Relaxed structures: PbSnSbBi

Hydrostatic pressure was applied to PbSnSbBi. The atoms and the lattice relaxed at each pressure.

PbSnSbBi (R3m), unstable to distortion according to a learned potential, relaxed in PBE (VASP):
{"group": "R3m", "cell": {"a": 4.911, "c": 19.947}, "sites": [["Bi", "3a", 0, 0, 0.9823], ["Pb", "3a", 0, 0, 0.3934], ["Sb", "3a", 0, 0, 0.557], ["Sn", "3a", 0, 0, 0.8174]]}

PbSnSbBi (R3m), at 0.5 GPa, relaxed in PBE (VASP):
{"group": "R3m", "cell": {"a": 4.868, "c": 20.002}, "sites": [["Bi", "3a", 0, 0, 0.9809], ["Pb", "3a", 0, 0, 0.3946], ["Sb", "3a", 0, 0, 0.5583], ["Sn", "3a", 0, 0, 0.8162]]}

PbSnSbBi (R3m), at 1 GPa, relaxed in PBE (VASP):
{"group": "R3m", "cell": {"a": 4.821, "c": 20.13}, "sites": [["Bi", "3a", 0, 0, 0.9806], ["Pb", "3a", 0, 0, 0.3949], ["Sb", "3a", 0, 0, 0.5584], ["Sn", "3a", 0, 0, 0.816]]}

PbSnSbBi (R3m), at 1.5 GPa, relaxed in PBE (VASP) (doubtful):
{"group": "R3m", "cell": {"a": 4.17, "c": 24.99}, "sites": [["Bi", "3a", 0, 0, 0.9761], ["Pb", "3a", 0, 0, 0.3976], ["Sb", "3a", 0, 0, 0.5583], ["Sn", "3a", 0, 0, 0.8181]]}
